Relaxed structures: ScPdNi4

In ScPdNi4, a fraction x of the Ni atoms was replaced by Cu. Every composition used one cell of 6 atoms with 4 of these sites, and the atoms and the lattice relaxed.

ScPdNi4 (F-43m), relaxed in PBEsol (VASP):
{"group": "F-43m", "cell": {"a": 6.677}, "sites": [["Ni", "16e", 0.1246, 0.1246, 0.6246], ["Pd", "4c", 0.25, 0.25, 0.25], ["Sc", "4a", 0, 0, 0]]}

ScPdNi4 (F-43m), relaxed in optPBE-vdW (VASP):
{"group": "F-43m", "cell": {"a": 6.797}, "sites": [["Ni", "16e", 0.1247, 0.1247, 0.6247], ["Pd", "4c", 0.25, 0.25, 0.25], ["Sc", "4a", 0, 0, 0]]}

ScPdCuNi3 (R3m), relaxed in PBEsol (VASP):
{"group": "R3m", "cell": {"a": 4.738, "c": 11.671}, "sites": [["Cu", "3a", 0, 0, 0.624], ["Ni", "9b", 0.0004, 0.5002, 0.1247], ["Pd", "3a", 0, 0, 0.2503], ["Sc", "3a", 0, 0, 0.0015]]}

ScPdCuNi3 (R3m), relaxed in optPBE-vdW (VASP):
{"group": "R3m", "cell": {"a": 4.823, "c": 11.893}, "sites": [["Cu", "3a", 0, 0, 0.624], ["Ni", "9b", 0.1667, 0.3335, 0.458], ["Pd", "3a", 0, 0, 0.2505], ["Sc", "3a", 0, 0, 0.0016]]}

ScPdCu2Ni2 (Imm2), relaxed in PBEsol (VASP):
{"group": "Imm2", "cell": {"a": 4.763, "b": 4.779, "c": 6.745}, "sites": [["Cu", "4c", 0.2488, 0, 0.624], ["Ni", "4d", 0, 0.2502, 0.3742], ["Pd", "2b", 0, 0.5, 0.75], ["Sc", "2a", 0, 0, 0.0036]]}

ScPdCu2Ni2 (Imm2), relaxed in optPBE-vdW (VASP):
{"group": "Imm2", "cell": {"a": 4.851, "b": 4.871, "c": 6.87}, "sites": [["Cu", "4c", 0.2489, 0, 0.6239], ["Ni", "4d", 0, 0.2507, 0.3738], ["Pd", "2b", 0, 0.5, 0.7504], ["Sc", "2a", 0, 0, 0.0041]]}

ScPdCu3Ni (R3m), relaxed in PBEsol (VASP):
{"group": "R3m", "cell": {"a": 4.786, "c": 11.799}, "sites": [["Cu", "9b", 0.1674, 0.3347, 0.2078], ["Ni", "3a", 0, 0, 0.3744], ["Pd", "3a", 0, 0, 0.7504], ["Sc", "3a", 0, 0, 0.0019]]}

ScPdCu3Ni (R3m), relaxed in optPBE-vdW (VASP):
{"group": "R3m", "cell": {"a": 4.877, "c": 12.034}, "sites": [["Cu", "9b", 0.1673, 0.3346, 0.2077], ["Ni", "3a", 0, 0, 0.3741], ["Pd", "3a", 0, 0, 0.7506], ["Sc", "3a", 0, 0, 0.0021]]}

ScPdCu4 (F-43m), relaxed in PBEsol (VASP):
{"group": "F-43m", "cell": {"a": 6.821}, "sites": [["Cu", "16e", 0.1246, 0.1246, 0.6246], ["Pd", "4c", 0.25, 0.25, 0.25], ["Sc", "4a", 0, 0, 0]]}

ScPdCu4 (F-43m), relaxed in optPBE-vdW (VASP):
{"group": "F-43m", "cell": {"a": 6.957}, "sites": [["Cu", "16e", 0.1246, 0.1246, 0.6246], ["Pd", "4c", 0.25, 0.25, 0.25], ["Sc", "4a", 0, 0, 0]]}
